Relaxed structures: LiO

One point defect at a time was put into LiO: Li vacancy (site 1 of 2); Li vacancy (site 2 of 2); O vacancy. The perfect cell has 48 atoms. Its lattice was held, and the atoms relaxed.

LiO (P-6m2), relaxed in r2SCAN:
{"group": "P-6m2", "cell": {"a": 3.096, "c": 3.94}, "sites": [["Li", "1a", 0, 0, 0], ["Li", "1d", "1/3", "2/3", 0.5], ["O", "2i", "2/3", "1/3", 0.1934]]}

LiO (P-6m2), relaxed in r2SCAN+D3(BJ):
{"group": "P-6m2", "cell": {"a": 3.071, "c": 3.91}, "sites": [["Li", "1a", 0, 0, 0], ["Li", "1d", "1/3", "2/3", 0.5], ["O", "2i", "2/3", "1/3", 0.1946]]}

A neutral Li vacancy (site 1 of 2) in LiO (P-6m2), 48-atom cell, relaxed in r2SCAN:
{"group": "R32", "cell": {"a": 10.723, "c": 11.819}, "sites": [["Li", "6c", 0, 0, 0.3312], ["Li", "9d", 0, 0.4945, 0], ["Li", "9e", 0, 0.1688, 0.5], ["Li", "9e", 0, 0.668, 0.5], ["Li", "18f", 0.0004, 0.1567, 0.1495], ["Li", "18f", 0.0043, 0.5034, 0.3359], ["O", "18f", 0.0002, 0.828, 0.0627], ["O", "18f", 0.0012, 0.3295, 0.0641], ["O", "18f", 0.0034, 0.8363, 0.3967], ["O", "18f", 0.0039, 0.8356, 0.2687]]}

A neutral Li vacancy (site 1 of 2) in LiO (P-6m2), 48-atom cell, relaxed in PBEsol:
{"group": "R32", "cell": {"a": 10.76, "c": 11.765}, "sites": [["Li", "6c", 0, 0, 0.3313], ["Li", "9d", 0, 0.4942, 0], ["Li", "9e", 0, 0.1688, 0.5], ["Li", "9e", 0, 0.6681, 0.5], ["Li", "18f", 0.0005, 0.1565, 0.1494], ["Li", "18f", 0.0044, 0.5037, 0.3361], ["O", "18f", 0.0001, 0.8279, 0.0628], ["O", "18f", 0.0013, 0.3292, 0.0641], ["O", "18f", 0.0038, 0.8365, 0.3967], ["O", "18f", 0.0042, 0.8359, 0.2687]]}

A neutral Li vacancy (site 1 of 2) in LiO (P-6m2), 48-atom cell, relaxed in r2SCAN+D3(BJ):
{"group": "R32", "cell": {"a": 10.637, "c": 11.731}, "sites": [["Li", "6c", 0, 0, 0.3315], ["Li", "9d", 0, 0.4954, 0], ["Li", "9e", 0, 0.1689, 0.5], ["Li", "9e", 0, 0.6677, 0.5], ["Li", "18f", 0.0001, 0.1571, 0.1514], ["Li", "18f", 0.0034, 0.5025, 0.3356], ["O", "18f", 0.0003, 0.829, 0.063], ["O", "18f", 0.0009, 0.3302, 0.0646], ["O", "18f", 0.0027, 0.8357, 0.3971], ["O", "18f", 0.0031, 0.8351, 0.2683]]}

A neutral Li vacancy (site 2 of 2) in LiO (P-6m2), 48-atom cell, relaxed in r2SCAN:
{"group": "R32", "cell": {"a": 10.723, "c": 11.819}, "sites": [["Li", "6c", 0, 0, 0.3363], ["Li", "9d", 0, 0.5026, 0], ["Li", "9e", 0, 0.3275, 0.5], ["Li", "9e", 0, 0.8298, 0.5], ["Li", "18f", 0.0016, 0.8413, 0.8411], ["Li", "18f", 0.002, 0.499, 0.663], ["O", "18f", 0.0005, 0.6634, 0.4362], ["O", "18f", 0.0006, 0.1633, 0.4362], ["O", "18f", 0.0019, 0.1754, 0.1057], ["O", "18f", 0.0025, 0.1712, 0.233]]}

A neutral Li vacancy (site 2 of 2) in LiO (P-6m2), 48-atom cell, relaxed in PBEsol:
{"group": "R32", "cell": {"a": 10.76, "c": 11.765}, "sites": [["Li", "6c", 0, 0, 0.1637], ["Li", "9d", 0, 0.3272, 0], ["Li", "9d", 0, 0.8295, 0], ["Li", "9e", 0, 0.503, 0.5], ["Li", "18f", 0.0012, 0.4982, 0.1628], ["Li", "18f", 0.0016, 0.8416, 0.3418], ["O", "18f", 0.0004, 0.6631, 0.9362], ["O", "18f", 0.0007, 0.1631, 0.9361], ["O", "18f", 0.002, 0.1757, 0.6058], ["O", "18f", 0.0027, 0.1714, 0.7331]]}

A neutral Li vacancy (site 2 of 2) in LiO (P-6m2), 48-atom cell, relaxed in r2SCAN+D3(BJ):
{"group": "R32", "cell": {"a": 10.637, "c": 11.731}, "sites": [["Li", "6c", 0, 0, 0.1647], ["Li", "9d", 0, 0.3279, 0], ["Li", "9d", 0, 0.83, 0], ["Li", "9e", 0, 0.5025, 0.5], ["Li", "18f", 0.0017, 0.8412, 0.3412], ["Li", "18f", 0.002, 0.4992, 0.1635], ["O", "18f", 0.0005, 0.1635, 0.9357], ["O", "18f", 0.0006, 0.6636, 0.9358], ["O", "18f", 0.002, 0.1751, 0.605], ["O", "18f", 0.0025, 0.1709, 0.733]]}

A neutral O vacancy in LiO (P-6m2), 48-atom cell, relaxed in r2SCAN (doubtful: the cell, or its vacuum, may be too small for this result):
{"group": "R3", "cell": {"a": 10.723, "c": 11.819}, "sites": [["Li", "9b", 0.0001, 0.6673, 0.182], ["Li", "9b", 0.0002, 0.1694, 0.8402], ["Li", "9b", 0.0002, 0.823, 0.6843], ["Li", "9b", 0.0004, 0.1489, 0.1735], ["Li", "9b", 0.0006, 0.8319, 0.0196], ["Li", "9b", 0.0062, 0.3348, 0.0103], ["Li", "9b", 0.1609, 0.6676, 0.0166], ["Li", "9b", 0.1614, 0.0004, 0.5154], ["O", "3a", 0, 0, 0.0684], ["O", "3a", 0, 0, 0.2965], ["O", "3a", 0, 0, 0.4263], ["O", "3a", 0, 0, 0.6446], ["O", "3a", 0, 0, 0.7739], ["O", "9b", 0.0004, 0.5, 0.9109], ["O", "9b", 0.0013, 0.5012, 0.115], ["O", "9b", 0.0031, 0.5021, 0.5771], ["O", "9b", 0.1666, 0.8329, 0.1158], ["O", "9b", 0.167, 0.8324, 0.782], ["O", "9b", 0.1677, 0.8318, 0.5769]]}

A neutral O vacancy in LiO (P-6m2), 48-atom cell, relaxed in PBEsol (doubtful: the cell, or its vacuum, may be too small for this result):
{"group": "R3", "cell": {"a": 10.76, "c": 11.765}, "sites": [["Li", "9b", 0.0001, 0.6673, 0.0154], ["Li", "9b", 0.0001, 0.1688, 0.6734], ["Li", "9b", 0.0003, 0.8226, 0.5172], ["Li", "9b", 0.0004, 0.1486, 0.007], ["Li", "9b", 0.0006, 0.8318, 0.8526], ["Li", "9b", 0.0063, 0.3348, 0.8438], ["Li", "9b", 0.1606, 0.6676, 0.8498], ["Li", "9b", 0.1608, 0.0004, 0.3489], ["O", "3a", 0, 0, 0.1294], ["O", "3a", 0, 0, 0.2594], ["O", "3a", 0, 0, 0.4779], ["O", "3a", 0, 0, 0.607], ["O", "3a", 0, 0, 0.902], ["O", "9b", 0.0004, 0.4998, 0.7443], ["O", "9b", 0.0014, 0.5012, 0.9485], ["O", "9b", 0.0034, 0.5022, 0.4105], ["O", "9b", 0.1666, 0.833, 0.9493], ["O", "9b", 0.1673, 0.8325, 0.6155], ["O", "9b", 0.1677, 0.8318, 0.4103]]}

A neutral O vacancy in LiO (P-6m2), 48-atom cell, relaxed in r2SCAN+D3(BJ) (doubtful: the cell, or its vacuum, may be too small for this result):
{"group": "R3", "cell": {"a": 10.637, "c": 11.731}, "sites": [["Li", "9b", 0.0002, 0.1686, 0.6745], ["Li", "9b", 0.0002, 0.8226, 0.5176], ["Li", "9b", 0.0003, 0.1485, 0.0065], ["Li", "9b", 0.0003, 0.6675, 0.0154], ["Li", "9b", 0.0006, 0.831, 0.8521], ["Li", "9b", 0.0059, 0.3349, 0.8445], ["Li", "9b", 0.1604, 0.0003, 0.3493], ["Li", "9b", 0.1606, 0.6676, 0.8495], ["O", "3a", 0, 0, 0.1275], ["O", "3a", 0, 0, 0.2581], ["O", "3a", 0, 0, 0.4757], ["O", "3a", 0, 0, 0.6057], ["O", "3a", 0, 0, 0.8993], ["O", "9b", 0.0005, 0.4998, 0.745], ["O", "9b", 0.0013, 0.5012, 0.9485], ["O", "9b", 0.0031, 0.5022, 0.4112], ["O", "9b", 0.1668, 0.8331, 0.9492], ["O", "9b", 0.1671, 0.8325, 0.6154], ["O", "9b", 0.1676, 0.8317, 0.4111]]}
